Crystal record: Dy2Mn2O7 (Fd-3m)

The starting structure is Materials Project mp-755869.

Method
VASP relaxed the atoms and the lattice in PBE+U, with PBE PAW potentials (O, Mn_pv, Dy_3), a 520 eV cutoff, Gaussian smearing of 0.05 eV, U = 3.9 eV on Mn d and 4×4×4 k-points along the computed cell's own vectors. r2SCAN was run once at that geometry, with no U, from the same starting spins. The spins are collinear and spin–orbit coupling is left out, so no moment has an orbital part. An atom's moment is the part within a sphere round it, so the atoms' moments needn't add up to the cell's. In a test, such moments on V to Ni lay typically 0.2 to 0.4 μB from measured ordered moments. In a test, a search of spin orders like the one below ended with antiparallel spins for three in four known antiferromagnets, and with parallel ones for seven in eight ferromagnets.

Computing times, on virtual CPUs of a shared Intel Xeon server
Method | k-points | Work | Runs | Total CPU time
PBE+U (VASP) | 4×4×4 | 1 cell of 22 atoms, relaxed | 3 | 46 min
r2SCAN (VASP) | 4×4×4 | 1 cell of 22 atoms, fixed geometry | 1 | 28 min
A total includes any relaxation, mostly from another method's geometry, and further runs for band edges, spin states, other properties or references, whose cells and meshes can differ.

The 4f electrons of Dy are frozen in the core, as in Dy³⁺, so no computed moment includes theirs. By Hund's rules the free ion has 10 μB, from spin and orbit together, and a crystal's field can lower that. The PBE+U formation energy is against the pure elements, each relaxed by the same method but with no U on Mn. It includes the fitted corrections of Wang et al. (2021) that the Materials Project uses: −0.687 eV for each O and −1.668 eV for each Mn. In a test on known compounds, such values lay typically 0.05 eV per atom from measured enthalpies, and over 0.18 in one case of ten. It doesn't show whether the crystal is stable against other compounds.

Results
Property | Method and value
Net spin moment of the 22-atom cell, without the 4f electrons of Dy | PBE+U gives 12.00 μB, r2SCAN gives 12.00 μB
Formation energy | PBE+U gives −2.904 eV/atom
Volume | PBE+U gives 11.45 Å³ per atom

In PBE+U the state given has parallel spins, and a gap at the computed k-points. Its spins started with sizes of 5 μB on Mn. The crystal was first relaxed from a start with parallel spins, and two other patterns of signs were then tried at that geometry. The first state is the one given. The nearest other had antiparallel spins that don't cancel, with a net moment of 6.00 μB for this cell, and lay 17 meV per atom of Mn above it. An order that wasn't tried may lie lower. The relaxation kept the symmetry of the atoms and their starting spins. Any distortions of under 0.02 Å were then averaged out.

Structure
The crystal is cubic, Fd-3m (No. 227, origin choice 1), with a = 10.027 Å. These and the sites are of the conventional cell, and the computed one has 22 atoms.

Element | Site | Position | Spin moment in PBE+U, without the 4f electrons of Dy (μB) | Spin moment in r2SCAN, without the 4f electrons of Dy (μB)
O | 48f | 0, 0, 0.2052 | −0.08 | −0.02
O | 8b | 0, 0, 1/2 | −0.01 | 0.00
Mn | 16c | 0.1250, 0.1250, 0.1250 | 3.20 | 2.97
Dy | 16d | 0.1250, 0.1250, 0.6250 | 0.04 | 0.04

Experiment
The measured lattice constant a is 9.929 Å (quoted by Gardner et al., 2009), while PBE+U gives 10.027 Å.